Relaxed structures: CaLaAgCu

In CaLaAgCu, every Ag atom was replaced by Pd, Cd or Au. Each began in the structure of CaLaAgCu, and the atoms and the lattice relaxed within its symmetry.

CaLaAgCu (F-43m), relaxed in PBEsol (VASP):
{"group": "F-43m", "cell": {"a": 7.251}, "sites": [["Ag", "4d", 0.25, 0.25, 0.75], ["Ca", "4a", 0, 0, 0], ["Cu", "4c", 0.25, 0.25, 0.25], ["La", "4b", 0, 0, 0.5]]}

CaLaAgCu (F-43m), relaxed in LDA (GPAW):
{"group": "F-43m", "cell": {"a": 7.154}, "sites": [["Ag", "4d", 0.25, 0.25, 0.75], ["Ca", "4a", 0, 0, 0], ["Cu", "4c", 0.25, 0.25, 0.25], ["La", "4b", 0, 0, 0.5]]}

CaLaAgCu (F-43m), relaxed in r2SCAN-L (VASP):
{"group": "F-43m", "cell": {"a": 7.364}, "sites": [["Ag", "4d", 0.25, 0.25, 0.75], ["Ca", "4a", 0, 0, 0], ["Cu", "4c", 0.25, 0.25, 0.25], ["La", "4b", 0, 0, 0.5]]}

CaLaAgCu (F-43m), relaxed in vdW-DF-C09 (SIESTA):
{"group": "F-43m", "cell": {"a": 7.182}, "sites": [["Ag", "4d", 0.25, 0.25, 0.75], ["Ca", "4a", 0, 0, 0], ["Cu", "4c", 0.25, 0.25, 0.25], ["La", "4b", 0, 0, 0.5]]}

CaLaPdCu (F-43m), relaxed in LDA (GPAW):
{"group": "F-43m", "cell": {"a": 7.008}, "sites": [["Ca", "4a", 0, 0, 0], ["Cu", "4c", 0.25, 0.25, 0.25], ["La", "4b", 0, 0, 0.5], ["Pd", "4d", 0.25, 0.25, 0.75]]}

CaLaPdCu (F-43m), relaxed in vdW-DF-C09 (SIESTA):
{"group": "F-43m", "cell": {"a": 7.059}, "sites": [["Ca", "4a", 0, 0, 0], ["Cu", "4c", 0.25, 0.25, 0.25], ["La", "4b", 0, 0, 0.5], ["Pd", "4d", 0.25, 0.25, 0.75]]}

CaLaCdCu (F-43m), relaxed in PBEsol (VASP):
{"group": "F-43m", "cell": {"a": 7.387}, "sites": [["Ca", "4a", 0, 0, 0], ["Cd", "4d", 0.25, 0.25, 0.75], ["Cu", "4c", 0.25, 0.25, 0.25], ["La", "4b", 0, 0, 0.5]]}

CaLaCdCu (F-43m), relaxed in LDA (GPAW):
{"group": "F-43m", "cell": {"a": 7.281}, "sites": [["Ca", "4a", 0, 0, 0], ["Cd", "4d", 0.25, 0.25, 0.75], ["Cu", "4c", 0.25, 0.25, 0.25], ["La", "4b", 0, 0, 0.5]]}

CaLaCdCu (F-43m), relaxed in vdW-DF-C09 (SIESTA):
{"group": "F-43m", "cell": {"a": 7.306}, "sites": [["Ca", "4a", 0, 0, 0], ["Cd", "4d", 0.25, 0.25, 0.75], ["Cu", "4c", 0.25, 0.25, 0.25], ["La", "4b", 0, 0, 0.5]]}

CaLaAuCu (F-43m), relaxed in LDA (GPAW):
{"group": "F-43m", "cell": {"a": 7.123}, "sites": [["Au", "4d", 0.25, 0.25, 0.75], ["Ca", "4a", 0, 0, 0], ["Cu", "4c", 0.25, 0.25, 0.25], ["La", "4b", 0, 0, 0.5]]}

CaLaAuCu (F-43m), relaxed in r2SCAN-L (VASP):
{"group": "F-43m", "cell": {"a": 7.313}, "sites": [["Au", "4d", 0.25, 0.25, 0.75], ["Ca", "4a", 0, 0, 0], ["Cu", "4c", 0.25, 0.25, 0.25], ["La", "4b", 0, 0, 0.5]]}

CaLaAuCu (F-43m), relaxed in vdW-DF-C09 (SIESTA):
{"group": "F-43m", "cell": {"a": 7.144}, "sites": [["Au", "4d", 0.25, 0.25, 0.75], ["Ca", "4a", 0, 0, 0], ["Cu", "4c", 0.25, 0.25, 0.25], ["La", "4b", 0, 0, 0.5]]}
